Relaxed structures: Cs3LuBr6

Hydrostatic pressure was applied to Cs3LuBr6. The atoms and the lattice relaxed at each pressure.

Cs3LuBr6 (Fm-3m), unstable to distortion according to a learned potential, relaxed in r2SCAN (VASP):
{"group": "Fm-3m", "cell": {"a": 12.218}, "sites": [["Br", "24e", 0, 0, 0.2237], ["Cs", "4b", 0, 0, 0.5], ["Cs", "8c", 0.25, 0.25, 0.25], ["Lu", "4a", 0, 0, 0]]}

Cs3LuBr6 (Fm-3m), at 0.5 GPa, relaxed in r2SCAN (VASP):
{"group": "Fm-3m", "cell": {"a": 12.084}, "sites": [["Br", "24e", 0, 0, 0.225], ["Cs", "4b", 0, 0, 0.5], ["Cs", "8c", 0.25, 0.25, 0.25], ["Lu", "4a", 0, 0, 0]]}

Cs3LuBr6 (Fm-3m), at 0.5 GPa, relaxed in PBEsol (VASP):
{"group": "Fm-3m", "cell": {"a": 11.941}, "sites": [["Br", "24e", 0, 0, 0.2258], ["Cs", "4b", 0, 0, 0.5], ["Cs", "8c", 0.25, 0.25, 0.25], ["Lu", "4a", 0, 0, 0]]}

Cs3LuBr6 (Fm-3m), at 1 GPa, relaxed in r2SCAN (VASP):
{"group": "Fm-3m", "cell": {"a": 11.971}, "sites": [["Br", "24e", 0, 0, 0.226], ["Cs", "4b", 0, 0, 0.5], ["Cs", "8c", 0.25, 0.25, 0.25], ["Lu", "4a", 0, 0, 0]]}

Cs3LuBr6 (Fm-3m), at 1 GPa, relaxed in PBEsol (VASP):
{"group": "Fm-3m", "cell": {"a": 11.832}, "sites": [["Br", "24e", 0, 0, 0.2269], ["Cs", "4b", 0, 0, 0.5], ["Cs", "8c", 0.25, 0.25, 0.25], ["Lu", "4a", 0, 0, 0]]}

Cs3LuBr6 (Fm-3m), at 1.5 GPa, relaxed in r2SCAN (VASP):
{"group": "Fm-3m", "cell": {"a": 11.874}, "sites": [["Br", "24e", 0, 0, 0.2269], ["Cs", "4b", 0, 0, 0.5], ["Cs", "8c", 0.25, 0.25, 0.25], ["Lu", "4a", 0, 0, 0]]}
